Computed properties of NbV2 (Fd-3m)

The starting structure is a calculated one, made by putting other elements into a structure from the Materials Project or the Crystallography Open Database and relaxing it with the learned potential PET-OMat.

The geometry is from r2SCAN (our DFT code, 500 eV cutoff) under symmetry constraints. Values from PBEsol (our DFT code) follow a separate relaxation.

Computing times, on virtual CPUs of a shared AMD EPYC server
Method | k-points | One run
r2SCAN (our DFT code) | 9×9×9 | 15 s on 1 CPU
PBEsol (our DFT code) | 9×9×9 | 12 s on 1 CPU
r2SCAN+rVV10 (our DFT code) | 9×9×9 | 18 s on 1 CPU
mBEEF (VASP) | 9×9×9 | not given
HSE06 (our DFT code) | 7×7×7 | 38 s on 4 CPUs
PBEsol+DMFT (w2dynamics) | 14×14×14 | not given
One run is the wall time to compute the 6-atom cell from scratch, at fixed geometry with those k-points, plus any analysis of its bands, orbitals and charges, which differs between methods. DMFT's k-points and times are for primitive cells, which can have fewer atoms, and one run covers its bands and all the iterations of its loop.

The plasma energy is the unscreened one, from the bands' slopes on the Fermi surface, which was sampled on a fine grid of its own, and not on the k-mesh. It is not the plasmon's energy, which is shifted by transitions between bands. Among metals that have been measured, Drude fits to optical data mostly come within 10% of such values for simple and noble metals. They are up to about 40% lower for transition metals and their compounds, and lower still for strongly correlated ones. The resistivity is only the part that phonons cause in a perfect, ordered crystal, by the Boltzmann equation with harmonic phonons and no thermal expansion. In tests, half of 74 compounds measured 1.1 to 2 times r2SCAN's value, or 1.2 to 2.1 times PBEsol's, in part from their defects. A quarter measured more, carbides often several times as much, and a few about a third less than was computed. With a mean free path under about 3 nm a real metal's resistivity begins to saturate. That is left out, and may be why PBEsol puts titanium's and vanadium's about 25% high. Vanadium's is 60% high in r2SCAN, which makes its coupling too strong.

Property | r2SCAN | PBEsol
Formation energy (eV/atom) | −0.053 | −0.042
Volume per atom (Å³) | 15.08 | 14.72
Resistivity from phonons at 300 K (mean over directions), in μΩ cm | n/a | 97
Drude plasma energy (mean over directions), in eV | 3.20 | 3.34

It has no band gap in r2SCAN, and the states at the Fermi level are mainly V d. It has none in HSE06 either. Dynamical mean-field theory (PBEsol+DMFT in w2dynamics; U = 3 eV and J = 0.48 eV on Nb d; U = 4.9 eV and J = 0.64 eV on V d) describes the paramagnet at 600 K. Such results depend on U and J. The paramagnet is a Fermi liquid. It has a mass enhancement of 1.2 and no large unscreened d moment.

At 0 K, r2SCAN finds no imaginary vibration in a supercell of 48 atoms.

The crystal is cubic (Fd-3m). Its primitive cell in extended XYZ format, in Å:
6
Lattice="0 3.5632 3.5632 3.5632 0 3.5632 3.5632 3.5632 0" pbc="T T T"
V 0.891 0.891 0.891
V 0.891 2.672 2.672
V 2.672 2.672 0.891
V 2.672 0.891 2.672
Nb 5.345 5.345 5.345
Nb 3.563 3.563 3.563